CaPdP (P63/mmc)

This crystal was modelled from CaNiP (P63/mmc) by replacing Ni by Pd.

How was it computed?
Structure relaxed by r2SCAN in our DFT code. Relaxed separately: the hybrid HSE06 (our DFT code).

Computing times, on virtual CPUs of a shared Intel Xeon server
Method | k-points | One run
r2SCAN (our DFT code) | 11×11×4 | 49 s on 1 CPU
r2SCAN+SOC (our DFT code) | 11×11×4 | 1.7 min on 1 CPU
MS-B86bl (VASP) | 11×11×4 | not given
HSE06 (our DFT code) | 9×9×3 | 52 s on 4 CPUs
One run is the wall time to compute the 6-atom cell from scratch, at fixed geometry with those k-points, plus any analysis of its bands, orbitals and charges, which differs between methods.

The formation energy's elemental references include orthorhombic P. The plasma energy is the unscreened one, from the bands' slopes on the Fermi surface, which was sampled on a fine grid of its own, and not on the k-mesh. It is not the plasmon's energy, which is shifted by transitions between bands. Among metals that have been measured, Drude fits to optical data mostly come within 10% of such values for simple and noble metals. They are up to about 40% lower for transition metals and their compounds, and lower still for strongly correlated ones. The mean over directions is a root mean square, and can be far from the value in any one direction: here the values in the basal plane and along c differ by a factor of up to 4.0. The resistivity is only the part that phonons cause in a perfect, ordered crystal, by the Boltzmann equation with harmonic phonons and no thermal expansion. In tests, half of 74 compounds measured 1.1 to 2 times r2SCAN's value, or 1.2 to 2.1 times PBEsol's, in part from their defects. A quarter measured more, carbides often several times as much, and a few about a third less than was computed. The mean over directions is the inverse of the mean conductivity, and is near a polycrystal's value. HSE06 tends to make a metal's bands too wide and its moments too large, so a GGA is often nearer to measurement.

What does the calculation predict?
Method | Formation energy (eV/atom) | Volume per atom (Å³) | Resistivity from phonons at 300 K (mean over directions), in μΩ cm | Drude plasma energy (mean over directions), in eV
r2SCAN | −1.129 | 19.90 | 30.5 | 5.23
HSE06 | −1.111 | 19.99 | n/a | n/a

It has no band gap in r2SCAN, and the states at the Fermi level are mainly P p and Pd d. It has none in HSE06 either.

What is known of its stability?
At 0 K, r2SCAN finds no imaginary vibration in a supercell of 192 atoms.

Where are the atoms?
The crystal is hexagonal, P63/mmc (No. 194), with a = 4.061 Å, c = 8.362 Å. Its sites are P 2d (2/3, 1/3, 1/4); Ca 2a (0, 0, 0); Pd 2c (1/3, 2/3, 1/4).